Relaxed structures: MgZnO2

The amount of Ga in MgZnO2 was varied, by putting it in place of one Zn atom in cells of 40 and 16 atoms. In each cell the atoms and the lattice relaxed.

Ga substituting for Zn in MgZnO2 (P-4m2), 10% Ga, relaxed in PBEsol:
{"group": "I-4", "cell": {"a": 10.28, "c": 9.016}, "sites": [["Ga", "2a", 0, 0, 0], ["Mg", "2c", 0, 0.5, 0.25], ["Mg", "2d", 0, 0.5, 0.75], ["Mg", "8g", 0.0997, 0.799, 0.2508], ["Mg", "8g", 0.1011, 0.8001, 0.7489], ["O", "8g", 0.0475, 0.1423, 0.8795], ["O", "8g", 0.0496, 0.1498, 0.3734], ["O", "8g", 0.0499, 0.6503, 0.1258], ["O", "8g", 0.0512, 0.6501, 0.627], ["O", "8g", 0.2489, 0.2505, 0.6266], ["Zn", "2b", 0, 0, 0.5], ["Zn", "8g", 0.099, 0.3, 0.4996], ["Zn", "8g", 0.1013, 0.3021, 0.0026]]}

Ga substituting for Zn in MgZnO2 (P-4m2), 25% Ga, relaxed in PBEsol:
{"group": "I-4m2", "cell": {"a": 6.524, "c": 9.053}, "sites": [["Ga", "2d", 0, 0.5, 0.75], ["Mg", "8g", 0.2483, 0.2483, 0], ["O", "8i", 0, 0.2502, 0.1236], ["O", "8i", 0, 0.2601, 0.6279], ["Zn", "2c", 0, 0.5, 0.25], ["Zn", "4e", 0, 0, 0.2462]]}
